Relaxed structures: RuPdO4

The outermost plane of O on both faces of a (010) film of RuPdO4 was replaced by C, N or S. The film has 18 atoms in its cell. They relaxed, at the in-plane lattice that an earlier step gave it.

A (010) film of RuPdO4, about 10 Å thick ({110} on the underlying tetragonal axes), relaxed in PBEsol (VASP):
18
Lattice="3.1383 0 0 0 6.3256 0 0 0 21.7439" pbc="T T F"
O 0 0 6.51
O 1.569 1.921 7.466
O 1.569 4.404 7.466
Ru 1.569 0 7.621
Pd 0 3.163 7.622
O 0 0 8.851
O 0 3.163 9.712
Pd 0 0 10.872
O 1.569 1.272 10.872
Ru 1.569 3.163 10.872
O 1.569 5.053 10.872
O 0 3.163 12.032
O 0 0 12.893
Ru 1.569 0 14.123
Pd 0 3.163 14.122
O 1.569 1.921 14.278
O 1.569 4.404 14.278
O 0 0 15.234

A (010) film of RuPdO4, about 10 Å thick ({110} on the underlying tetragonal axes), with C for the outermost O, relaxed in PBEsol (VASP):
18
Lattice="3.1383 0 0 0 6.3256 0 0 0 21.7245" pbc="T T F"
C 0 0 6.511
O 1.569 1.963 7.379
O 1.569 4.362 7.379
Ru 1.569 0 7.46
Pd 0 3.163 7.63
O 0 0 8.875
O 0 3.163 9.697
Pd 0 0 10.862
O 1.569 1.276 10.862
Ru 1.569 3.163 10.862
O 1.569 5.05 10.862
O 0 3.163 12.027
O 0 0 12.849
Pd 0 3.163 14.095
Ru 1.569 0 14.265
O 1.569 1.963 14.345
O 1.569 4.362 14.345
C 0 0 15.213

A (010) film of RuPdO4, about 10 Å thick ({110} on the underlying tetragonal axes), with N for the outermost O, relaxed in PBEsol (VASP):
18
Lattice="3.1383 0 0 0 6.3256 0 0 0 21.7245" pbc="T T F"
N 0 0 6.541
O 1.569 1.966 7.41
O 1.569 4.36 7.41
Ru 1.569 0 7.478
Pd 0 3.163 7.65
O 0 0 8.851
O 0 3.163 9.7
Pd 0 0 10.862
O 1.569 1.275 10.862
Ru 1.569 3.163 10.862
O 1.569 5.05 10.862
O 0 3.163 12.025
O 0 0 12.873
Pd 0 3.163 14.074
Ru 1.569 0 14.247
O 1.569 1.966 14.315
O 1.569 4.36 14.315
N 0 0 15.183

A (010) film of RuPdO4, about 10 Å thick ({110} on the underlying tetragonal axes), with S for the outermost O, relaxed in PBEsol (VASP):
18
Lattice="3.1383 0 0 0 6.3256 0 0 0 21.7245" pbc="T T F"
S 0 0 5.895
Ru 1.569 0 7.512
O 1.569 1.934 7.467
O 1.569 4.392 7.467
Pd 0 3.163 7.638
O 0 0 8.784
O 0 3.163 9.707
Pd 0 0 10.862
O 1.569 1.273 10.862
Ru 1.569 3.163 10.862
O 1.569 5.052 10.862
O 0 3.163 12.017
O 0 0 12.941
Pd 0 3.163 14.086
Ru 1.569 0 14.212
O 1.569 1.934 14.257
O 1.569 4.392 14.257
S 0 0 15.829
